Crystal record: LiRuO3 (R-3c)

The starting structure is a calculated one from the Open Quantum Materials Database.

Method
The geometry is from r2SCAN (our DFT code, 500 eV cutoff) under symmetry constraints. Single-point runs followed with the hybrid HSE06 (our DFT code). Values from PBEsol (our DFT code) and the machine-learned potential MACE-MPA-0 follow a separate relaxation.

Computing times, on virtual CPUs of a shared AMD EPYC server
Method | k-points | One run
r2SCAN (our DFT code) | 7×7×7 | 29 s on 1 CPU
r2SCAN (VASP) | 7×7×7 | not given
PBEsol (our DFT code) | 7×7×7 | 21 s on 1 CPU
r2SCAN (our DFT code, second run) | 7×7×7 | 14 s on 1 CPU
HSE06 (our DFT code) | 7×7×7 | 41 s on 4 CPUs
MACE-MPA-0 | n/a | under 1 s on 1 CPU
PBEsol+DMFT (w2dynamics) | 8×8×8 | not given
One run is the wall time to compute the 10-atom cell from scratch, at fixed geometry with those k-points, plus any analysis of its bands, orbitals and charges, which differs between methods. DMFT's k-points and times are for primitive cells, which can have fewer atoms, and one run covers its bands and all the iterations of its loop.

HSE06 tends to make a metal's bands too wide and its moments too large, so a GGA is often nearer to measurement. The density of states is a broadened average over interpolated bands, and can be 20% or more from the value at the Fermi level itself.

Properties
Property | r2SCAN | HSE06 | PBEsol | MACE-MPA-0
Formation energy (eV/atom) | −1.399 | n/a | −1.353 | −1.406
Volume per atom (Å³) | 9.60 | n/a | 9.54 | 10.05
Bulk modulus (GPa) | n/a | n/a | 180 | 157
Density of states at E_F (states/eV per atom) | 0.55 | 0.29 | 0.57 | n/a
Shear modulus (GPa) | n/a | n/a | 88 | 68
Debye temperature from elasticity (K) | n/a | n/a | 629 | 559
Highest phonon at Γ (cm⁻¹) | n/a | n/a | 695 | 670

It has no band gap in r2SCAN, and the states at the Fermi level are mainly Ru d and O p. It has none in HSE06 either. Dynamical mean-field theory (PBEsol+DMFT in w2dynamics; U = 4.8 eV and J = 0.62 eV on Ru d; a static U of 8 eV on O p) describes the paramagnet at 600 K. Such results depend on U and J, and some true Mott insulators stay metals. The paramagnet is a metal whose quasiparticles are damped, so its mass enhancement is rough. It has a mass enhancement of 1.8 and unscreened d moments of up to 0.8 μB.

Stability
At 0 K, PBEsol finds it unstable, with imaginary vibration at the zone centre (down to 160i cm⁻¹).

Structure
data_LiRuO3
_symmetry_space_group_name_H-M 'R-3c'
_symmetry_Int_Tables_number 167
_cell_length_a 5.066
_cell_length_b 5.066
_cell_length_c 12.956
_cell_angle_alpha 90
_cell_angle_beta 90
_cell_angle_gamma 120
loop_
_atom_site_label
_atom_site_fract_x
_atom_site_fract_y
_atom_site_fract_z
Li1 0 0 0.25
O1 0 0.3723 0.25
Ru1 0 0 0